Relaxed structures: Ni2PAs

Biaxial strain was applied to Ni2PAs in the (0001) plane. Positive strain is tensile. The atoms and the rest of the lattice relaxed, so that the only stress is the imposed one.

Ni2PAs (P-6m2), +1% biaxial strain in the (0001) plane, relaxed in PBEsol (VASP):
{"group": "P-6m2", "cell": {"a": 3.532, "c": 4.869}, "sites": [["As", "1e", "2/3", "1/3", 0], ["Ni", "2h", "1/3", "2/3", 0.2578], ["P", "1b", 0, 0, 0.5]]}

Ni2PAs (P-6m2), +2% biaxial strain in the (0001) plane, relaxed in PBEsol (VASP):
{"group": "P-6m2", "cell": {"a": 3.567, "c": 4.828}, "sites": [["As", "1e", "2/3", "1/3", 0], ["Ni", "2h", "1/3", "2/3", 0.257], ["P", "1b", 0, 0, 0.5]]}

Ni2PAs (P-6m2), +3% biaxial strain in the (0001) plane, relaxed in PBEsol (VASP):
{"group": "P-6m2", "cell": {"a": 3.602, "c": 4.791}, "sites": [["As", "1e", "2/3", "1/3", 0], ["Ni", "2h", "1/3", "2/3", 0.2564], ["P", "1b", 0, 0, 0.5]]}

Ni2PAs (P-6m2), +3% biaxial strain in the (0001) plane, other dimensions held, relaxed in PBEsol (VASP):
{"group": "P-6m2", "cell": {"a": 3.602, "c": 4.913}, "sites": [["As", "1e", "2/3", "1/3", 0], ["Ni", "2h", "1/3", "2/3", 0.2576], ["P", "1b", 0, 0, 0.5]]}
